Crystal record: ZnCdSc4Se8 (C2)

This crystal was derived from CdIn2Se4 (I-4) by rearranging the Cd and In atoms into a pattern of space group Aem2, then replacing 50% of the Cd by Zn in an ordered pattern, then replacing In by Sc.

VASP relaxed the cell in PBEsol, with PBE PAW potentials (Sc_sv, Zn, Se, Cd), a 450 eV cutoff, Gaussian smearing of 0.02 eV. A copy was also relaxed with the machine-learned potential PET-MAD-S 1.6.

Computing times, on virtual CPUs of a shared server
Method | k-points | One run
PBEsol (VASP) | 4×4×3 | 4.6 min on 2 CPUs
PET-MAD-S 1.6 | n/a | under 1 s on 1 CPU
One run is the wall time to compute the 14-atom cell from scratch, at fixed geometry with those k-points, plus any analysis of its bands, orbitals and charges, which differs between methods.

{"space_group": "C2 (No. 5)", "abc_angstrom": [8.243, 11.685, 8.075], "angles": [90, 90.77, 90], "sites": [["Se", "4c", 0.2502, 0.1256, 0.4943], ["Se", "4c", 0.2375, 0.128, 0.0238], ["Se", "4c", 0.0166, 0.3583, 0.2551], ["Se", "4c", 0.4916, 0.37, 0.24], ["Zn", "2a", 0, 0.0048, 0], ["Sc", "2b", 0, 0.4924, 0.5], ["Cd", "2a", 0, 0.5037, 0], ["Sc", "2b", 0, 0.9931, 0.5], ["Sc", "4c", 0.2502, 0.747, 0.237]]}

Band gap (eV): PBEsol gives 1.83
Formation energy (eV/atom): PBEsol gives −1.125, PET-MAD-S 1.6 gives −1.390
Volume per atom (Å³): PBEsol gives 27.77, PET-MAD-S 1.6 gives 28.95
Bulk modulus (GPa): PET-MAD-S 1.6 gives 27
Harmonic-mean electron mass (m_e): PBEsol gives 1.221

In PBEsol the gap is indirect; the valence edge is mainly Se p; the conduction edge is mainly Sc d.

At 0 K, PET-MAD-S 1.6 finds no imaginary vibration at the zone centre.